Relaxed structures: CoPtNi2Al4

Biaxial strain was applied to CoPtNi2Al4 in the (001) plane. Positive strain is tensile. The atoms and the rest of the lattice relaxed, so that the only stress is the imposed one.

CoPtNi2Al4 (I4/mmm), -0.5% biaxial strain in the (001) plane, spin-polarized, relaxed in PBE (Quantum ESPRESSO):
{"group": "I4/mmm", "cell": {"a": 5.904, "c": 5.851}, "sites": [["Al", "8f", 0.25, 0.25, 0.25], ["Co", "2a", 0, 0, 0], ["Ni", "4c", 0, 0.5, 0], ["Pt", "2b", 0, 0, 0.5]]}

CoPtNi2Al4 (I4/mmm), -1% biaxial strain in the (001) plane, spin-polarized, relaxed in PBE (Quantum ESPRESSO):
{"group": "I4/mmm", "cell": {"a": 5.875, "c": 5.896}, "sites": [["Al", "8f", 0.25, 0.25, 0.25], ["Co", "2a", 0, 0, 0], ["Ni", "4c", 0, 0.5, 0], ["Pt", "2b", 0, 0, 0.5]]}

CoPtNi2Al4 (I4/mmm), -1.5% biaxial strain in the (001) plane, spin-polarized, relaxed in PBE (Quantum ESPRESSO):
{"group": "I4/mmm", "cell": {"a": 5.845, "c": 5.943}, "sites": [["Al", "8f", 0.25, 0.25, 0.25], ["Co", "2a", 0, 0, 0], ["Ni", "4c", 0, 0.5, 0], ["Pt", "2b", 0, 0, 0.5]]}

CoPtNi2Al4 (I4/mmm), -1.5% biaxial strain in the (001) plane, other dimensions held, spin-polarized, relaxed in PBE (Quantum ESPRESSO):
{"group": "I4/mmm", "cell": {"a": 5.845, "c": 5.809}, "sites": [["Al", "8f", 0.25, 0.25, 0.25], ["Co", "2a", 0, 0, 0], ["Ni", "4c", 0, 0.5, 0], ["Pt", "2b", 0, 0, 0.5]]}
